Orthorhombic InAs2Al2P5 from first principles

This crystal was modelled from InGa2Al2P5 (I-4m2; itself made from GaP by substitution) by rearranging the Al and In atoms into a pattern of space group C2221, then replacing Ga by As.

r2SCAN: meta-GGA DFT (VASP), gave the structure
HSE06: hybrid DFT (VASP), at the r2SCAN geometry
PBEsol: plane-wave DFT (VASP), relaxed for itself

Computing times, on virtual CPUs of a shared Intel Xeon server
Method | k-points | One run
r2SCAN (VASP) | 6×6×6 | 3 min on 16 CPUs
PBEsol (VASP) | 6×6×6 | 3.2 min on 8 CPUs
HSE06 (VASP) | 3×3×3 | 12 min on 16 CPUs
One run is the wall time to compute the 20-atom cell from scratch, at fixed geometry with those k-points, plus any analysis of its bands, orbitals and charges, which differs between methods.

The cell's proportions changed by 35% as it relaxed. The formation energy's elemental references include orthorhombic P.

Band gap (eV): r2SCAN gives 0.56, HSE06 gives 0.76, PBEsol gives 0.41
Formation energy (eV/atom): r2SCAN gives −0.168, PBEsol gives −0.098
Volume per atom (Å³): r2SCAN gives 21.06, PBEsol gives 20.54

In r2SCAN the gap is indirect; the valence edge is mainly P p and As p. The machine-learned potential SevenNet-0 has no result, as it relaxes the crystal to another structure.

The crystal is orthorhombic (C2221). Its primitive cell in POSCAR format:
InAs2Al2P5
1.0
4.2607 4.2607 0
4.2809 -4.2809 0
-2.1303 -2.1303 -11.5484
Al In P As
4 2 10 4
Direct
0.8075 0.5 0.6149
0.6925 0 0.3851
0.5016 0 0.0031
0.9984 0.5 0.9969
0.3055 0 0.6109
0.1945 0.5 0.3891
0.1766 0.22 0.9008
0.7242 0.78 0.9008
0.7758 0.28 0.0992
0.3234 0.72 0.0992
0.3736 0.2131 0.2759
0.9024 0.7869 0.2759
0.9673 0.25 0.5
0.5327 0.75 0.5
0.5976 0.2869 0.7241
0.1264 0.7131 0.7241
0.893 0 0.786
0.4187 0.5 0.8374
0.607 0.5 0.214
0.0813 0 0.1626